Relaxed structures: Pd4NiCu3

One point defect at a time was put into Pd4NiCu3: Cu vacancy (site 3 of 3); Cu-on-Pd antisite. The perfect cell has 32 atoms. Its lattice was held, and the atoms relaxed.

Pd4NiCu3 (P4/mmm), spin-polarized, relaxed in r2SCAN+rVV10:
{"group": "P4/mmm", "cell": {"a": 4.14, "c": 6.062}, "sites": [["Cu", "1b", 0, 0, 0.5], ["Cu", "1c", 0.5, 0.5, 0], ["Cu", "1d", 0.5, 0.5, 0.5], ["Ni", "1a", 0, 0, 0], ["Pd", "4i", 0, 0.5, 0.2482]]}

A neutral Cu vacancy (site 3 of 3) in Pd4NiCu3 (P4/mmm), 32-atom cell, spin-polarized, relaxed in r2SCAN:
{"group": "I4/mmm", "cell": {"a": 8.313, "c": 12.192}, "sites": [["Cu", "2a", 0, 0, 0], ["Cu", "4c", 0, 0.5, 0], ["Cu", "4d", 0, 0.5, 0.25], ["Cu", "4e", 0, 0, 0.2484], ["Cu", "8h", 0.2481, 0.2481, 0], ["Ni", "8f", 0.25, 0.25, 0.25], ["Pd", "16n", 0, 0.2448, 0.3767], ["Pd", "16n", 0, 0.2509, 0.1255]]}

A neutral Cu vacancy (site 3 of 3) in Pd4NiCu3 (P4/mmm), 32-atom cell, spin-polarized, relaxed in PBEsol:
{"group": "I4/mmm", "cell": {"a": 8.259, "c": 12.113}, "sites": [["Cu", "2a", 0, 0, 0], ["Cu", "4c", 0, 0.5, 0], ["Cu", "4d", 0, 0.5, 0.25], ["Cu", "4e", 0, 0, 0.2489], ["Cu", "8h", 0.2476, 0.2476, 0], ["Ni", "8f", 0.25, 0.25, 0.25], ["Pd", "16n", 0, 0.2449, 0.3772], ["Pd", "16n", 0, 0.2506, 0.1265]]}

A neutral Cu vacancy (site 3 of 3) in Pd4NiCu3 (P4/mmm), 32-atom cell, spin-polarized, relaxed in r2SCAN+rVV10:
{"group": "I4/mmm", "cell": {"a": 8.28, "c": 12.125}, "sites": [["Cu", "2a", 0, 0, 0], ["Cu", "4c", 0, 0.5, 0], ["Cu", "4d", 0, 0.5, 0.25], ["Cu", "4e", 0, 0, 0.2484], ["Cu", "8h", 0.2479, 0.2479, 0], ["Ni", "8f", 0.25, 0.25, 0.25], ["Pd", "16n", 0, 0.2445, 0.377], ["Pd", "16n", 0, 0.2509, 0.1256]]}

A neutral Cu-on-Pd antisite in Pd4NiCu3 (P4/mmm), 32-atom cell, spin-polarized, relaxed in r2SCAN:
32
Lattice="0 8.3127 0 -8.3127 0 0 4.1564 4.1564 6.0958" pbc="T T T"
Ni -4.156 0.056 0.002
Cu -6.219 2.078 0.023
Cu -2.094 2.078 0.023
Ni -4.156 4.1 0.002
Ni 0 4.179 0.02
Cu -6.292 6.235 0.001
Cu -2.021 6.235 0.001
Ni 0 8.29 0.02
Cu 0 2.078 1.45
Pd -6.245 4.151 1.516
Pd -2.068 4.151 1.516
Pd -4.156 6.235 1.476
Pd -6.245 8.318 1.516
Pd -2.068 8.318 1.516
Pd -4.156 2.078 1.565
Pd 0 6.235 1.572
Cu -1.979 2.078 3.02
Cu 1.979 2.078 3.02
Cu 0 4.058 3.022
Cu -4.156 4.207 3.048
Cu -4.156 8.262 3.048
Cu 0 8.411 3.022
Cu -6.185 6.235 3.051
Cu -2.128 6.235 3.051
Pd 0 6.235 4.5
Pd -4.156 10.391 4.493
Pd -2.076 4.155 4.579
Pd 2.076 4.155 4.579
Pd -2.076 8.314 4.579
Pd 2.076 8.314 4.579
Pd -4.156 6.235 4.665
Pd 0 10.391 4.67

A neutral Cu-on-Pd antisite in Pd4NiCu3 (P4/mmm), 32-atom cell, spin-polarized, relaxed in PBEsol:
32
Lattice="0 8.2593 0 -8.2593 0 0 4.1297 4.1297 6.0563" pbc="T T T"
Ni -4.13 0.023 0.004
Cu -6.219 2.065 0.025
Cu -2.04 2.065 0.025
Ni -4.13 4.107 0.004
Ni 0 4.12 0.015
Cu -6.221 6.195 0
Cu -2.039 6.195 0
Ni 0 8.269 0.015
Pd -4.13 2.065 1.522
Cu 0 2.065 1.473
Pd -6.2 4.129 1.504
Pd -2.059 4.129 1.504
Pd -4.13 6.195 1.487
Pd 0 6.195 1.526
Pd -6.2 8.26 1.504
Pd -2.059 8.26 1.504
Cu -2.002 2.065 3.002
Cu 2.002 2.065 3.002
Cu -4.13 4.142 3.029
Cu 0 4.07 3.004
Cu -6.183 6.195 3.031
Cu -2.077 6.195 3.031
Cu -4.13 8.247 3.029
Cu 0 8.319 3.004
Pd 0 6.195 4.533
Pd -4.13 10.324 4.521
Pd -2.062 4.13 4.553
Pd 2.062 4.13 4.553
Pd -4.13 6.195 4.572
Pd -2.062 8.259 4.553
Pd 2.062 8.259 4.553
Pd 0 10.324 4.595

A neutral Cu-on-Pd antisite in Pd4NiCu3 (P4/mmm), 32-atom cell, spin-polarized, relaxed in r2SCAN+rVV10:
32
Lattice="0 8.2802 0 -8.2802 0 0 4.1401 4.1401 6.0624" pbc="T T T"
Ni -4.14 0.053 0.002
Cu -6.199 2.07 0.024
Cu -2.081 2.07 0.024
Ni -4.14 4.088 0.002
Ni 0 4.158 0.02
Cu -6.264 6.21 0.001
Cu -2.016 6.21 0.001
Ni 0 8.262 0.02
Cu 0 2.07 1.445
Pd -6.219 4.136 1.508
Pd -2.061 4.136 1.508
Pd -4.14 6.21 1.47
Pd -6.219 8.284 1.508
Pd -2.061 8.284 1.508
Pd -4.14 2.07 1.554
Pd 0 6.21 1.56
Cu -1.975 2.07 3.003
Cu 1.975 2.07 3.003
Cu 0 4.046 3.005
Cu -4.14 4.187 3.032
Cu -6.164 6.21 3.035
Cu -2.116 6.21 3.035
Cu -4.14 8.234 3.032
Cu 0 8.374 3.005
Pd 0 6.21 4.482
Pd -4.14 10.35 4.475
Pd -2.068 4.139 4.554
Pd 2.068 4.139 4.554
Pd -4.14 6.21 4.632
Pd -2.068 8.281 4.554
Pd 2.068 8.281 4.554
Pd 0 10.35 4.639
